Relaxed structures: LiYbCu2P2

In LiYbCu2P2, every Cu atom was replaced by Mn, Ag or Au. Each began in the structure of LiYbCu2P2, and the atoms and the lattice relaxed within its symmetry.

LiYbCu2P2 (P-3m1), relaxed in r2SCAN (our DFT code):
{"group": "P-3m1", "cell": {"a": 3.954, "c": 6.532}, "sites": [["Cu", "2d", "1/3", "2/3", 0.1632], ["Li", "1a", 0, 0, 0], ["P", "2d", "1/3", "2/3", 0.7641], ["Yb", "1b", 0, 0, 0.5]]}

LiYbCu2P2 (P-3m1), relaxed in PBEsol (our DFT code):
{"group": "P-3m1", "cell": {"a": 3.927, "c": 6.404}, "sites": [["Cu", "2d", "1/3", "2/3", 0.1617], ["Li", "1a", 0, 0, 0], ["P", "2d", "1/3", "2/3", 0.7624], ["Yb", "1b", 0, 0, 0.5]]}

LiYbCu2P2 (P-3m1), relaxed in LDA (VASP):
{"group": "P-3m1", "cell": {"a": 3.882, "c": 6.331}, "sites": [["Cu", "2d", "1/3", "2/3", 0.1707], ["Li", "1a", 0, 0, 0], ["P", "2d", "1/3", "2/3", 0.7584], ["Yb", "1b", 0, 0, 0.5]]}

LiYbCu2P2 (P-3m1), relaxed in BEEF-vdW (VASP):
{"group": "P-3m1", "cell": {"a": 3.975, "c": 6.536}, "sites": [["Cu", "2d", "1/3", "2/3", 0.1743], ["Li", "1a", 0, 0, 0], ["P", "2d", "1/3", "2/3", 0.7542], ["Yb", "1b", 0, 0, 0.5]]}

LiYbCu2P2 (P-3m1), relaxed in r2SCAN+rVV10 (our DFT code):
{"group": "P-3m1", "cell": {"a": 3.942, "c": 6.489}, "sites": [["Cu", "2d", "1/3", "2/3", 0.1625], ["Li", "1a", 0, 0, 0], ["P", "2d", "1/3", "2/3", 0.7636], ["Yb", "1b", 0, 0, 0.5]]}

LiYbCu2P2 (P-3m1), relaxed in HSE06 (our DFT code):
{"group": "P-3m1", "cell": {"a": 3.992, "c": 6.626}, "sites": [["Cu", "2d", "1/3", "2/3", 0.1555], ["Li", "1a", 0, 0, 0], ["P", "2d", "1/3", "2/3", 0.7687], ["Yb", "1b", 0, 0, 0.5]]}

LiYbMn2P2 (P-3m1), not the ground state, relaxed in PBEsol (our DFT code) (doubtful):
{"group": "P-3m1", "cell": {"a": 3.831, "c": 6.298}, "sites": [["Li", "1a", 0, 0, 0], ["Mn", "2d", "1/3", "2/3", 0.1372], ["P", "2d", "1/3", "2/3", 0.785], ["Yb", "1b", 0, 0, 0.5]]}

LiYbMn2P2 (P-3m1), not the ground state, relaxed in LDA (VASP) (doubtful):
{"group": "P-3m1", "cell": {"a": 3.81, "c": 6.128}, "sites": [["Li", "1a", 0, 0, 0], ["Mn", "2d", "1/3", "2/3", 0.1449], ["P", "2d", "1/3", "2/3", 0.7827], ["Yb", "1b", 0, 0, 0.5]]}

LiYbMn2P2 (P-3m1), not the ground state, relaxed in BEEF-vdW (VASP) (doubtful):
{"group": "P-3m1", "cell": {"a": 3.873, "c": 6.244}, "sites": [["Li", "1a", 0, 0, 0], ["Mn", "2d", "1/3", "2/3", 0.145], ["P", "2d", "1/3", "2/3", 0.7833], ["Yb", "1b", 0, 0, 0.5]]}

LiYbMn2P2 (P-3m1), not the ground state, relaxed in r2SCAN+rVV10 (our DFT code) (doubtful):
{"group": "P-3m1", "cell": {"a": 3.839, "c": 6.368}, "sites": [["Li", "1a", 0, 0, 0], ["Mn", "2d", "1/3", "2/3", 0.1371], ["P", "2d", "1/3", "2/3", 0.7879], ["Yb", "1b", 0, 0, 0.5]]}

LiYbAg2P2 (P-3m1), relaxed in PBEsol (our DFT code):
{"group": "P-3m1", "cell": {"a": 4.187, "c": 6.611}, "sites": [["Ag", "2d", "1/3", "2/3", 0.1645], ["Li", "1a", 0, 0, 0], ["P", "2d", "1/3", "2/3", 0.7365], ["Yb", "1b", 0, 0, 0.5]]}

LiYbAg2P2 (P-3m1), relaxed in LDA (VASP):
{"group": "P-3m1", "cell": {"a": 4.126, "c": 6.547}, "sites": [["Ag", "2d", "1/3", "2/3", 0.1633], ["Li", "1a", 0, 0, 0], ["P", "2d", "1/3", "2/3", 0.7303], ["Yb", "1b", 0, 0, 0.5]]}

LiYbAg2P2 (P-3m1), relaxed in BEEF-vdW (VASP):
{"group": "P-3m1", "cell": {"a": 4.235, "c": 6.787}, "sites": [["Ag", "2d", "1/3", "2/3", 0.156], ["Li", "1a", 0, 0, 0], ["P", "2d", "1/3", "2/3", 0.7228], ["Yb", "1b", 0, 0, 0.5]]}

LiYbAg2P2 (P-3m1), relaxed in r2SCAN+rVV10 (our DFT code):
{"group": "P-3m1", "cell": {"a": 4.211, "c": 6.707}, "sites": [["Ag", "2d", "1/3", "2/3", 0.1642], ["Li", "1a", 0, 0, 0], ["P", "2d", "1/3", "2/3", 0.7364], ["Yb", "1b", 0, 0, 0.5]]}

LiYbAu2P2 (P-3m1), relaxed in PBEsol (our DFT code):
{"group": "P-3m1", "cell": {"a": 4.159, "c": 6.914}, "sites": [["Au", "2d", "1/3", "2/3", 0.2041], ["Li", "1a", 0, 0, 0], ["P", "2d", "1/3", "2/3", 0.745], ["Yb", "1b", 0, 0, 0.5]]}

LiYbAu2P2 (P-3m1), relaxed in LDA (VASP):
{"group": "P-3m1", "cell": {"a": 4.123, "c": 6.874}, "sites": [["Au", "2d", "1/3", "2/3", 0.2179], ["Li", "1a", 0, 0, 0], ["P", "2d", "1/3", "2/3", 0.7364], ["Yb", "1b", 0, 0, 0.5]]}

LiYbAu2P2 (P-3m1), relaxed in BEEF-vdW (VASP):
{"group": "P-3m1", "cell": {"a": 4.217, "c": 7.161}, "sites": [["Au", "2d", "1/3", "2/3", 0.2193], ["Li", "1a", 0, 0, 0], ["P", "2d", "1/3", "2/3", 0.7287], ["Yb", "1b", 0, 0, 0.5]]}

LiYbAu2P2 (P-3m1), relaxed in r2SCAN+rVV10 (our DFT code):
{"group": "P-3m1", "cell": {"a": 4.15, "c": 7.252}, "sites": [["Au", "2d", "1/3", "2/3", 0.216], ["Li", "1a", 0, 0, 0], ["P", "2d", "1/3", "2/3", 0.7447], ["Yb", "1b", 0, 0, 0.5]]}

LiYbAu2P2 (P-3m1), relaxed in HSE06 (our DFT code):
{"group": "P-3m1", "cell": {"a": 4.142, "c": 7.669}, "sites": [["Au", "2d", "1/3", "2/3", 0.215], ["Li", "1a", 0, 0, 0], ["P", "2d", "1/3", "2/3", 0.7497], ["Yb", "1b", 0, 0, 0.5]]}

LiYbAu2P2 (P-3m1), held on the lattice of LiYbCu2P2, relaxed in r2SCAN (our DFT code):
{"group": "P-3m1", "cell": {"a": 3.954, "c": 6.531}, "sites": [["Au", "2d", "1/3", "2/3", 0.1797], ["Li", "1a", 0, 0, 0], ["P", "2d", "1/3", "2/3", 0.7349], ["Yb", "1b", 0, 0, 0.5]]}

LiYbAu2P2 (P-3m1), held on the lattice of LiYbCu2P2, relaxed in PBEsol (our DFT code):
{"group": "P-3m1", "cell": {"a": 3.927, "c": 6.404}, "sites": [["Au", "2d", "1/3", "2/3", 0.1747], ["Li", "1a", 0, 0, 0], ["P", "2d", "1/3", "2/3", 0.7308], ["Yb", "1b", 0, 0, 0.5]]}

LiYbAu2P2 (P-3m1), held on the lattice of LiYbCu2P2, relaxed in LDA (VASP):
{"group": "P-3m1", "cell": {"a": 3.881, "c": 6.33}, "sites": [["Au", "2d", "1/3", "2/3", 0.1764], ["Li", "1a", 0, 0, 0], ["P", "2d", "1/3", "2/3", 0.7294], ["Yb", "1b", 0, 0, 0.5]]}

LiYbAu2P2 (P-3m1), held on the lattice of LiYbCu2P2, relaxed in BEEF-vdW (VASP):
{"group": "P-3m1", "cell": {"a": 3.975, "c": 6.537}, "sites": [["Au", "2d", "1/3", "2/3", 0.1772], ["Li", "1a", 0, 0, 0], ["P", "2d", "1/3", "2/3", 0.7266], ["Yb", "1b", 0, 0, 0.5]]}

LiYbAu2P2 (P-3m1), held on the lattice of LiYbCu2P2, relaxed in r2SCAN+rVV10 (our DFT code):
{"group": "P-3m1", "cell": {"a": 3.942, "c": 6.489}, "sites": [["Au", "2d", "1/3", "2/3", 0.178], ["Li", "1a", 0, 0, 0], ["P", "2d", "1/3", "2/3", 0.7338], ["Yb", "1b", 0, 0, 0.5]]}
